Crystal record: Ta2WCB2 (Amm2)

Ta2WCB2 was built from Ta2WCN2 (Amm2; itself made from TaN by substitution) by replacing N by B.

Structure relaxed by r2SCAN in our DFT code.

Computing times, on virtual CPUs of a shared AMD EPYC server
Method | k-points | One run
r2SCAN (our DFT code) | 14×14×14 | 3.6 min on 1 CPU
SCAN (VASP) | 14×14×14 | not given
OFR2 (VASP) | 14×14×14 | not given
HSE06 (our DFT code) | 11×11×11 | 65 s on 8 CPUs
HISS+SOC (our DFT code) | 11×11×11 | 4.2 min on 16 CPUs
RPA@r2SCAN (VASP) | n/a | not given
One run is the wall time to compute the 6-atom cell from scratch, at fixed geometry with those k-points, plus any analysis of its bands, orbitals and charges, which differs between methods. The RPA's time for a cell covers about twenty starts of its program, on the primitive cell and several k-meshes, which count as one run.

The formation energy's elemental references include diamond-cubic C. The plasma energy is the unscreened one, from the bands' slopes on the Fermi surface, which was sampled on a fine grid of its own, and not on the k-mesh. It is not the plasmon's energy, which is shifted by transitions between bands. Among metals that have been measured, Drude fits to optical data mostly come within 10% of such values for simple and noble metals. They are up to about 40% lower for transition metals and their compounds, and lower still for strongly correlated ones. The mean over directions is a root mean square. Spin-orbit coupling can matter with Ta and W: in tests on metals with 5d elements, it lowered the plasma energy by 5% typically and 17% at most. The product ρλ of resistivity and mean free path follows from the Fermi surface alone, which was sampled on a fine grid of its own, and not on the k-mesh. It assumes one mean free path λ for all electrons, and gives neither ρ nor λ by itself. The smaller it is, the less resistivity a thin film's or wire's surfaces add. As a guide to real films it is rough: among metals that have been measured, fits to resistivity against thickness match it for some, and are larger for most, at times tenfold. The mean over directions is a harmonic one. Spin-orbit coupling can matter with Ta and W: in tests on W and Pt, it raised ρλ by 10 to 25%.

{"space_group": "Amm2 (No. 38)", "abc_angstrom": [3.005, 2.818, 16.839], "angles": [90, 90, 90], "sites": [["C", "2a", 0, 0, 0.2196], ["B", "2a", 0, 0, 0.5677], ["B", "2a", 0, 0, 0.8938], ["Ta", "2b", 0.5, 0, 0.9975], ["Ta", "2b", 0.5, 0, 0.3204], ["W", "2b", 0.5, 0, 0.6677]]}

Property | r2SCAN
Formation energy (eV/atom) | 0.043
Volume per atom (Å³) | 11.88
Drude plasma energy (mean over directions), in eV | 4.04
Resistivity times mean free path, ρλ (mean over directions), in 10⁻¹⁶ Ω m² | 12.5

It has no band gap in r2SCAN, and the states at the Fermi level are mainly Ta d, W d and B p. It has none in HSE06 or HISS+SOC either.

At 0 K, PBEsol in our DFT code finds an imaginary vibration in a supercell of 600 atoms, which may only come from too few k-points. In r2SCAN it is unstable against its elements. The RPA's numerical error is about 5 meV per atom in a crystal with a clear gap and 15 in one without, or at times three times that, so it doesn't resolve smaller differences. In RPA@r2SCAN (VASP), at the r2SCAN geometry, this crystal's formation energy from the elements is 0.041 eV/atom.